Rb2TaNbO6 (Imm2)

This crystal was built from KNbO3 (Amm2) by replacing 50% of the Nb by Ta in an ordered pattern, then replacing K by Rb.

How was it computed?
HSE06: hybrid DFT (VASP), gave the structure
r2SCAN: meta-GGA DFT (VASP), relaxed for itself
MACE-MPA-0: machine-learned potential, relaxed for itself
mBEEF: meta-GGA DFT (VASP), at the HSE06 geometry

Computing times, on virtual CPUs of a shared Intel Xeon server
Method | k-points | One run
HSE06 (VASP) | 3×3×3 | 5.7 min on 8 CPUs
r2SCAN (VASP) | 6×6×6 | 4.9 min on 1 CPU
mBEEF (VASP) | 6×6×6 | 5.7 min on 1 CPU
r2SCAN+rVV10 (VASP) | 6×6×6 | 10 min on 1 CPU
DD-r2SCANH (VASP) | 3×3×3 | 3.6 min on 8 CPUs
HSE06+BSE (VASP) | 6×6×6 | 43 min on 16 CPUs
MACE-MPA-0 | n/a | under 1 s on 1 CPU
One run is the wall time to compute the 10-atom cell from scratch, at fixed geometry with those k-points, plus any analysis of its bands, orbitals and charges, which differs between methods. One run of DD-r2SCANH (VASP) leaves out the run for its permittivity. Semilocal runs correct the energies, forces and stresses of HSE06 (VASP) for a coarse k-mesh, and a single run's time leaves them out. The time of a method with +BSE in its name includes its semilocal bands and screening, but not the run whose gap it borrows.

mBEEF is a meta-GGA that was fitted to molecules, solids and adsorption together. mBEEF typically makes a semiconductor's gap 0.5 eV too narrow. The HSE06 k-mesh is coarse, which can put its gap about 0.05 eV off.

Where are the atoms?
data_Rb2TaNbO6
_symmetry_space_group_name_H-M 'Imm2'
_symmetry_Int_Tables_number 44
_cell_length_a 5.809
_cell_length_b 7.967
_cell_length_c 5.842
_cell_angle_alpha 90
_cell_angle_beta 90
_cell_angle_gamma 90
loop_
_atom_site_label
_atom_site_fract_x
_atom_site_fract_y
_atom_site_fract_z
O1 0 0.2497 0.5155
O2 0.2584 0 0.767
O3 0.2409 0 0.2674
Rb1 0 0.25 0.9962
Ta1 0 0.5 0.4777
Nb1 0 0 0.4762

Ta has 6 O at 1.87 to 2.27 Å; Nb has 6 O at 1.86 to 2.27 Å.

What does the calculation predict?
Method | Band gap (eV) | Formation energy (eV/atom) | Volume per atom (Å³) | Harmonic-mean electron mass (m_e)
HSE06 | 3.85 | −2.611 | 13.52 | 0.560
r2SCAN | 2.71 | −2.803 | 13.54 | 0.562
MACE-MPA-0 | n/a | −2.620 | 14.13 | n/a
mBEEF | 2.87 | n/a | n/a | 0.604

In HSE06 the gap is direct; the valence edge is mainly O p; the conduction edge is mainly Nb d and Ta d. Excitons were added by the Bethe-Salpeter equation (HSE06+BSE, in VASP), on r2SCAN bands moved rigidly to the gap of HSE06. In tests, such excitons' binding energies lay 10 to 90% above those of published calculations. The ions are held still. In a polar crystal their screening weakens the real binding, at times severalfold if it is well under 1 eV. The equation's k-mesh and limited bands can put its refractive index 5% off, or 10% near the absorption edge. HSE06's gap is often 1 to 3 eV too narrow in a wide-gap crystal, and about 1 eV in a thin film, which puts the excitons too low by as much, and an index up to 15% too high. In HSE06+BSE, the lowest direct exciton's binding energy is 0.47 eV and the mean refractive index at 589 nm is 2.26. The binding energy counts from the smallest direct gap, and that exciton is dark or weak.

What is known of its stability?
At 0 K, MACE-MPA-0 finds almost no stiffness against one strain.